Relaxed structures: Cr3N2

The outermost plane of N on both faces of a (0001) film of Cr3N2 was replaced by C, O or P. The film has 15 atoms in its cell. They relaxed, at the in-plane lattice that an earlier step gave it.

A (0001) film of Cr3N2, about 7 Å thick, relaxed in PBEsol:
15
Lattice="4.6545 0 0 -2.3272 4.0309 0 0 0 19.8448" pbc="T T F"
N 0 2.687 6.669
Cr -0.754 1.427 7.709
Cr 1.469 2.665 7.709
Cr -0.715 3.97 7.709
N 0 0 8.64
N 2.327 1.344 8.778
Cr 3.117 0 9.922
Cr 0.769 1.332 9.922
Cr -1.558 2.699 9.922
N 0 2.687 11.067
N 0 0 11.205
Cr 1.612 0.061 12.136
Cr 3.796 1.366 12.136
Cr 1.574 2.604 12.136
N 2.327 1.344 13.175

A (0001) film of Cr3N2, about 7 Å thick, relaxed in r2SCAN:
15
Lattice="4.6545 0 0 -2.3272 4.0309 0 0 0 19.8448" pbc="T T F"
N 0 2.687 6.633
Cr -0.755 1.425 7.669
Cr 1.471 2.664 7.669
Cr -0.716 3.973 7.669
N 0 0 8.623
N 2.327 1.344 8.77
Cr 3.11 0 9.922
Cr 0.772 1.338 9.922
Cr -1.555 2.693 9.922
N 0 2.687 11.075
N 0 0 11.222
Cr 1.612 0.058 12.176
Cr 3.798 1.367 12.176
Cr 1.572 2.606 12.176
N 2.327 1.344 13.212

A (0001) film of Cr3N2, about 7 Å thick, with C for the outermost N, relaxed in PBEsol:
15
Lattice="4.6545 0 0 -2.3272 4.0309 0 0 0 19.5057" pbc="T T F"
C 0 2.687 6.457
Cr -0.771 1.433 7.558
Cr 1.472 2.647 7.558
Cr -0.701 3.982 7.558
N 0 0 8.449
N 2.327 1.344 8.644
Cr 3.124 0 9.753
Cr 0.765 1.325 9.753
Cr -1.562 2.706 9.753
N 0 2.687 10.861
N 0 0 11.056
Cr 1.626 0.049 11.947
Cr 3.799 1.384 11.947
Cr 1.557 2.598 11.947
C 2.327 1.344 13.049

A (0001) film of Cr3N2, about 7 Å thick, with C for the outermost N, relaxed in r2SCAN:
15
Lattice="4.6545 0 0 -2.3272 4.0309 0 0 0 19.5057" pbc="T T F"
C 0 2.687 6.423
Cr -0.774 1.433 7.516
Cr 1.473 2.644 7.516
Cr -0.699 3.985 7.516
N 0 0 8.431
N 2.327 1.344 8.642
Cr 3.117 0 9.753
Cr 0.769 1.332 9.753
Cr -1.558 2.699 9.753
N 0 2.687 10.863
N 0 0 11.075
Cr 1.628 0.046 11.99
Cr 3.8 1.387 11.99
Cr 1.553 2.598 11.99
C 2.327 1.344 13.083

A (0001) film of Cr3N2, about 7 Å thick, with O for the outermost N, relaxed in PBEsol:
15
Lattice="4.6545 0 0 -2.3272 4.0309 0 0 0 19.5057" pbc="T T F"
O 0 2.687 6.425
Cr -0.748 1.422 7.531
Cr 1.469 2.672 7.531
Cr -0.721 3.967 7.531
N 0 0 8.477
N 2.327 1.344 8.597
Cr 3.113 0 9.753
Cr 0.771 1.335 9.753
Cr -1.557 2.696 9.753
N 0 2.687 10.909
N 0 0 11.029
Cr 1.606 0.064 11.975
Cr 3.797 1.359 11.975
Cr 1.579 2.609 11.975
O 2.327 1.344 13.081

A (0001) film of Cr3N2, about 7 Å thick, with O for the outermost N, relaxed in r2SCAN:
15
Lattice="4.6545 0 0 -2.3272 4.0309 0 0 0 19.5057" pbc="T T F"
O 0 2.687 6.396
Cr -0.751 1.415 7.495
Cr 1.478 2.673 7.495
Cr -0.726 3.974 7.495
N 0 0 8.463
N 2.327 1.344 8.585
Cr 3.107 0 9.753
Cr 0.774 1.34 9.753
Cr -1.554 2.691 9.753
N 0 2.687 10.92
N 0 0 11.043
Cr 1.601 0.057 12.01
Cr 3.805 1.358 12.01
Cr 1.576 2.616 12.01
O 2.327 1.344 13.11

A (0001) film of Cr3N2, about 7 Å thick, with P for the outermost N, relaxed in PBEsol:
15
Lattice="4.6545 0 0 -2.3272 4.0309 0 0 0 19.5057" pbc="T T F"
P 0 2.687 5.875
Cr -0.773 1.401 7.539
Cr 1.5 2.661 7.539
Cr -0.727 3.999 7.539
N 0 0 8.473
N 2.327 1.344 8.622
Cr 3.127 0 9.753
Cr 0.764 1.322 9.753
Cr -1.564 2.708 9.753
N 0 2.687 10.883
N 0 0 11.033
Cr 1.6 0.031 11.967
Cr 3.827 1.37 11.967
Cr 1.555 2.63 11.967
P 2.327 1.344 13.63

A (0001) film of Cr3N2, about 7 Å thick, with P for the outermost N, relaxed in r2SCAN:
15
Lattice="4.6545 0 0 -2.3272 4.0309 0 0 0 19.5057" pbc="T T F"
P 0 2.687 5.835
Cr -0.778 1.399 7.494
Cr 1.505 2.658 7.494
Cr -0.727 4.005 7.494
N 0 0 8.457
N 2.327 1.344 8.62
Cr 3.12 0 9.753
Cr 0.767 1.329 9.753
Cr -1.56 2.702 9.753
N 0 2.687 10.885
N 0 0 11.049
Cr 1.6 0.026 12.012
Cr 3.832 1.373 12.012
Cr 1.549 2.632 12.012
P 2.327 1.344 13.67
